Relaxed structures: SnO

In SnO, a fraction x of the Sn atoms was replaced by Cu. Every composition used one cell of 8 atoms with 4 of these sites, and the atoms and the lattice relaxed.

CuSnO2 (P4mm), relaxed in r2SCAN+D3(BJ) (VASP):
{"group": "P4mm", "cell": {"a": 3.786, "c": 4.435}, "sites": [["Cu", "1b", 0.5, 0.5, 0.1275], ["O", "2c", 0, 0.5, 0.0461], ["Sn", "1a", 0, 0, 0.7802]]}

CuSnO2 (P4mm), relaxed in rev-vdW-DF2 (VASP):
{"group": "P4mm", "cell": {"a": 3.832, "c": 4.334}, "sites": [["Cu", "1b", 0.5, 0.5, 0.1312], ["O", "2c", 0, 0.5, 0.0485], ["Sn", "1a", 0, 0, 0.7718]]}

Cu3SnO4 (I4mm), spin-polarized, unstable to distortion according to a learned potential, relaxed in rev-vdW-DF2 (VASP):
{"group": "I4mm", "cell": {"a": 5.559, "c": 7.13}, "sites": [["Cu", "2a", 0, 0, 0.7395], ["Cu", "4b", 0, 0.5, 0.2964], ["O", "8c", 0.2477, 0.2477, 0.2607], ["Sn", "2a", 0, 0, 0.125]]}

CuO (P4/nmm), relaxed in r2SCAN+D3(BJ) (VASP):
{"group": "P4/nmm", "origin": 2, "cell": {"a": 3.813, "c": 3.124}, "sites": [["Cu", "2c", 0.25, 0.25, 0.9078], ["O", "2a", 0.25, 0.75, 0]]}
